In2SeI4 (I4/mmm)

In2SeI4 was derived from Tl2SeI4 (I4/mmm) by replacing Tl by In.

Method
r2SCAN: meta-GGA DFT (our DFT code), gave the structure
HSE06: hybrid DFT (our DFT code), at the r2SCAN geometry
PBEsol: plane-wave DFT (VASP), relaxed for itself

Computing times, on virtual CPUs of a shared AMD EPYC server
Method | k-points | One run
r2SCAN (our DFT code) | 6×6×6 | 71 s on 1 CPU
r2SCAN (VASP) | 6×6×6 | not given
PBEsol (VASP) | 6×6×6 | not given
SCAN (GPAW) | 6×6×6 | not given
DD-RSH-CAM (VASP) | 3×3×3 | not given
HSE06 (our DFT code) | 3×3×3 | 32 s on 2 CPUs
One run is the wall time to compute the 7-atom cell from scratch, at fixed geometry with those k-points, plus any analysis of its bands, orbitals and charges, which differs between methods. One run of DD-RSH-CAM (VASP) leaves out the run for its permittivity.

Spin-orbit coupling is left out of the properties listed below, though the crystal holds I. The formation energy's elemental references include the I2 molecule.

Structure
data_In2SeI4
_symmetry_space_group_name_H-M 'I4/mmm'
_symmetry_Int_Tables_number 139
_cell_length_a 8.077
_cell_length_b 8.077
_cell_length_c 8.895
_cell_angle_alpha 90
_cell_angle_beta 90
_cell_angle_gamma 90
loop_
_atom_site_label
_atom_site_fract_x
_atom_site_fract_y
_atom_site_fract_z
Se1 0 0 0
I1 0.2469 0.2469 0
In1 0 0.5 0.25

In has 8 I at 3.62 Å; Se has 4 I at 2.82 Å.

Properties
Band gap (eV): r2SCAN gives 0.87, HSE06 gives 1.36, PBEsol gives 0.44
Formation energy (eV/atom): r2SCAN gives −0.395, PBEsol gives −0.384
Volume per atom (Å³): r2SCAN gives 41.45, PBEsol gives 38.09
Harmonic-mean electron mass (m_e): r2SCAN gives 0.445, PBEsol gives 0.367
Harmonic-mean hole mass (m_e): r2SCAN gives 0.38, PBEsol gives 0.25

In r2SCAN the gap is indirect; the valence edge is mainly I p, In s and Se p; the conduction edge is mainly Se p and I p. Local-orbital optB88-vdW in the program CP2K disagrees on the formation energy, giving −0.576 eV/atom.

Stability
At 0 K, PBEsol finds no imaginary vibration at the zone centre.